Orthorhombic Ga2BiSbSe8 from first principles

Ga2BiSbSe8 was built from Ga2BiSbO8 (Cmmm) by replacing O by Se.

Method
We optimised the atoms and lattice with plane-wave r2SCAN in our DFT code, keeping the symmetry. For comparison we relaxed it with the hybrid HSE06 (our DFT code), PBEsol (our DFT code) and the machine-learned potential MACE-MPA-0.

Computing times, on virtual CPUs of a shared Intel Xeon server
Method | k-points | One run
r2SCAN (our DFT code) | 6×6×4 | 2.1 min on 2 CPUs
PBEsol (our DFT code) | 6×6×4 | 2.9 min on 1 CPU
TASK (VASP) | 6×6×4 | not given
r2SCAN (our DFT code, second run) | 6×6×4 | 2.6 min on 1 CPU
HSE03 (VASP) | 3×3×2 | not given
HSE06 (our DFT code) | 6×6×4 | 3.4 min on 12 CPUs
MACE-MPA-0 | n/a | under 1 s on 1 CPU
One run is the wall time to compute the 12-atom cell from scratch, at fixed geometry with those k-points, plus any analysis of its bands, orbitals and charges, which differs between methods.

A machine-learned potential finds that this structure, once disturbed, distorts and gains at least 190 meV per atom. HSE06 tends to make a metal's bands too wide and its moments too large, so a GGA is often nearer to measurement. The density of states is a broadened average over interpolated bands, and can be 20% or more from the value at the Fermi level itself.

Structure
The crystal is orthorhombic (Cmmm). Its primitive cell in POSCAR format:
Ga2BiSbSe8
1.0
4.4209 -4.5406 0
4.4209 4.5406 0
0 0 7.9149
Se Ga Sb Bi
8 2 1 1
Direct
0.3222 0.3222 0
0.6778 0.6778 0
0.3131 0.3131 0.5
0.6869 0.6869 0.5
0.7931 0.2069 0.2617
0.2069 0.7931 0.7383
0.2069 0.7931 0.2617
0.7931 0.2069 0.7383
0.5 0.5 0.2536
0.5 0.5 0.7464
0 0 0.5
0 0 0

Properties
Method | Formation energy (eV/atom) | Volume per atom (Å³) | Density of states within 0.4 eV of E_F (states/eV per atom) | Highest phonon at Γ (cm⁻¹)
r2SCAN | −0.071 | 26.48 | 0.67 | 220
HSE06 | −0.014 | 26.47 | 0.40 | n/a
PBEsol | −0.019 | 25.99 | 0.74 | 215
MACE-MPA-0 | −0.068 | 27.19 | n/a | 200

It has no band gap in r2SCAN, and the states at the Fermi level are mainly Se p. It has none in HSE06 either.

Stability
At 0 K, r2SCAN finds it unstable, with imaginary vibration at the zone centre (down to 83i cm⁻¹).